Relaxed structures: YScO3

A uniaxial stress strained YScO3 along [001]. Positive strain is tensile. The atoms and the rest of the lattice relaxed, so that the only stress is the imposed one.

YScO3 (Pnma), relaxed in r2SCAN (VASP):
{"group": "Pnma", "cell": {"a": 5.724, "b": 7.926, "c": 5.43}, "sites": [["O", "4c", 0.0577, 0.75, 0.1304], ["O", "8d", 0.1936, 0.5682, 0.6904], ["Sc", "4a", 0, 0, 0], ["Y", "4c", 0.0631, 0.25, 0.4803]]}

YScO3 (Pnma), -1% uniaxial strain along [001], relaxed in r2SCAN (VASP):
{"group": "Pnma", "cell": {"a": 5.737, "b": 7.956, "c": 5.375}, "sites": [["O", "4c", 0.0572, 0.75, 0.1299], ["O", "8d", 0.1938, 0.5686, 0.6895], ["Sc", "4a", 0, 0, 0], ["Y", "4c", 0.0649, 0.25, 0.4787]]}

YScO3 (Pnma), -1% uniaxial strain along [001], relaxed in PBEsol (VASP):
{"group": "Pnma", "cell": {"a": 5.704, "b": 7.907, "c": 5.341}, "sites": [["O", "4c", 0.0572, 0.75, 0.1305], ["O", "8d", 0.1942, 0.5691, 0.6899], ["Sc", "4a", 0, 0, 0], ["Y", "4c", 0.0654, 0.25, 0.4779]]}

YScO3 (Pnma), -2% uniaxial strain along [001], relaxed in r2SCAN (VASP):
{"group": "Pnma", "cell": {"a": 5.75, "b": 7.987, "c": 5.321}, "sites": [["O", "4c", 0.0567, 0.75, 0.1293], ["O", "8d", 0.1939, 0.5691, 0.6884], ["Sc", "4a", 0, 0, 0], ["Y", "4c", 0.0666, 0.25, 0.477]]}

YScO3 (Pnma), -2% uniaxial strain along [001], relaxed in PBEsol (VASP):
{"group": "Pnma", "cell": {"a": 5.718, "b": 7.94, "c": 5.287}, "sites": [["O", "4c", 0.0566, 0.75, 0.1298], ["O", "8d", 0.1942, 0.5696, 0.6887], ["Sc", "4a", 0, 0, 0], ["Y", "4c", 0.0672, 0.25, 0.4763]]}

YScO3 (Pnma), -3% uniaxial strain along [001], relaxed in r2SCAN (VASP):
{"group": "Pnma", "cell": {"a": 5.764, "b": 8.021, "c": 5.267}, "sites": [["O", "4c", 0.056, 0.75, 0.1286], ["O", "8d", 0.1939, 0.5695, 0.687], ["Sc", "4a", 0, 0, 0], ["Y", "4c", 0.0683, 0.25, 0.4753]]}

YScO3 (Pnma), -3% uniaxial strain along [001], relaxed in PBEsol (VASP):
{"group": "Pnma", "cell": {"a": 5.732, "b": 7.973, "c": 5.233}, "sites": [["O", "4c", 0.0559, 0.75, 0.1289], ["O", "8d", 0.1941, 0.5699, 0.6872], ["Sc", "4a", 0, 0, 0], ["Y", "4c", 0.0689, 0.25, 0.4746]]}

YScO3 (Pnma), -3% uniaxial strain along [001], other dimensions held, relaxed in r2SCAN (VASP):
{"group": "Pnma", "cell": {"a": 5.724, "b": 7.926, "c": 5.267}, "sites": [["O", "4c", 0.0554, 0.75, 0.1283], ["O", "8d", 0.1929, 0.5684, 0.6861], ["Sc", "4a", 0, 0, 0], ["Y", "4c", 0.0684, 0.25, 0.4769]]}

YScO3 (Pnma), -3% uniaxial strain along [001], other dimensions held, relaxed in PBEsol (VASP):
{"group": "Pnma", "cell": {"a": 5.69, "b": 7.878, "c": 5.233}, "sites": [["O", "4c", 0.0552, 0.75, 0.1287], ["O", "8d", 0.193, 0.5687, 0.6861], ["Sc", "4a", 0, 0, 0], ["Y", "4c", 0.0691, 0.25, 0.4762]]}
